Relaxed structures: TmVO4

Films of TmVO4 with (110) faces were cut to different thicknesses. Each has the bulk's composition, and bare surfaces. The in-plane lattice was held at the bulk's, and all atoms relaxed.

TmVO4 (I41/amd), spin-polarized, relaxed in PBEsol:
{"group": "I4_1/amd", "origin": 2, "cell": {"a": 7.054, "c": 6.195}, "sites": [["O", "16h", 0, 0.0639, 0.699], ["Tm", "4b", 0, 0.25, 0.375], ["V", "4a", 0, 0.25, 0.875]]}

TmVO4 (I41/amd), spin-polarized, relaxed in r2SCAN:
{"group": "I4_1/amd", "origin": 2, "cell": {"a": 7.061, "c": 6.236}, "sites": [["O", "16h", 0, 0.0645, 0.6997], ["Tm", "4b", 0, 0.25, 0.375], ["V", "4a", 0, 0.25, 0.875]]}

The (110) surface of TmVO4 (I41/amd), 5.0 Å film, spin-polarized, relaxed in PBEsol:
12
Lattice="5.8714 -0.0001 0 -2.6028 5.263 0 0 0 17.3502" pbc="T T F"
O 1.28 0.673 6.42
O 1.989 4.59 6.42
V 0 0 7.281
Tm 1.634 2.631 7.594
O -0.332 1.442 8.235
O 3.601 3.821 8.235
O 2.603 1.441 9.115
O 0.665 3.821 9.115
Tm -1.301 2.631 9.756
V 2.936 0 10.069
O 4.216 0.673 10.93
O -0.947 4.59 10.93

The (110) surface of TmVO4 (I41/amd), 5.0 Å film, spin-polarized, relaxed in r2SCAN:
12
Lattice="5.8866 0.0146 0 -2.5963 5.2831 0 0 0 17.3502" pbc="T T F"
O 1.277 0.674 6.434
O 2.013 4.624 6.434
V 0 0 7.301
Tm 1.645 2.649 7.567
O -0.319 1.446 8.254
O 3.609 3.851 8.254
O 2.624 1.454 9.096
O 0.666 3.844 9.096
Tm -1.298 2.642 9.784
V 2.943 0.007 10.049
O 4.221 0.681 10.917
O -0.93 4.617 10.917
